BaMgTl2Cl6 (R-3)

This crystal was derived from SrMgTl2Cl6 (R-3) by replacing Sr by Ba.

Structure relaxed by r2SCAN in our DFT code. Relaxed separately: the hybrid HSE06 (our DFT code) and PBEsol (our DFT code).

Computing times, on virtual CPUs of a shared AMD EPYC server
Method | k-points | One run
r2SCAN (our DFT code) | 4×4×4 | 35 s on 1 CPU
PBEsol (our DFT code) | 4×4×4 | 15 s on 1 CPU
r2SCAN+rVV10+SOC (our DFT code) | 4×4×4 | 27 s on 2 CPUs
DSH (VASP) | 3×3×3 | not given
HSE06 (our DFT code) | 2×2×2 | 32 s on 1 CPU
One run is the wall time to compute the 10-atom cell from scratch, at fixed geometry with those k-points, plus any analysis of its bands, orbitals and charges, which differs between methods. One run of DSH (VASP) leaves out the run for its permittivity. Semilocal runs correct the energies, forces and stresses of HSE06 (our DFT code) for a coarse k-mesh, and a single run's time leaves them out.

Spin-orbit coupling is left out of the properties listed below, though the crystal holds Tl. The HSE06 k-mesh is coarse, which can put its gap about 0.05 eV off.

The crystal is trigonal (R-3). Its primitive cell in extended XYZ format, in Å:
10
Lattice="3.9038 2.2539 5.843 -3.9038 2.2539 5.843 0 -4.5077 5.843" pbc="T T T"
Mg 0 0 8.765
Cl -1.323 -1.563 10.227
Cl 1.323 1.563 7.302
Cl 2.015 -0.364 10.227
Cl -2.015 0.364 7.302
Cl -0.692 1.927 10.227
Cl 0.692 -1.927 7.302
Ba 0 0 0
Tl 0 0 4.811
Tl 0 0 12.718

Ba has 6 Cl at 3.04 Å; Mg has 6 Cl at 2.52 Å; Tl has 6 Cl at 3.22 to 3.26 Å.

At 0 K, r2SCAN finds no imaginary vibration at the zone centre.

Property | Method and value
Band gap (eV) | r2SCAN gives 4.60, HSE06 gives 5.28, PBEsol gives 4.04
Formation energy (eV/atom) | r2SCAN gives −1.967, HSE06 gives −1.836, PBEsol gives −1.726
Volume per atom (Å³) | r2SCAN gives 30.85, HSE06 gives 31.52, PBEsol gives 29.98
Mean static permittivity | r2SCAN gives 11.2, PBEsol gives 11.1
Bulk modulus (GPa) | HSE06 gives 21, PBEsol gives 22
Harmonic-mean electron mass (m_e) | PBEsol gives 0.814

In r2SCAN the valence edge is mainly Cl p and Tl s; the conduction edge is mainly Tl p. The hybrid DSH in the program VASP disagrees on the band gap, giving 6.62 eV.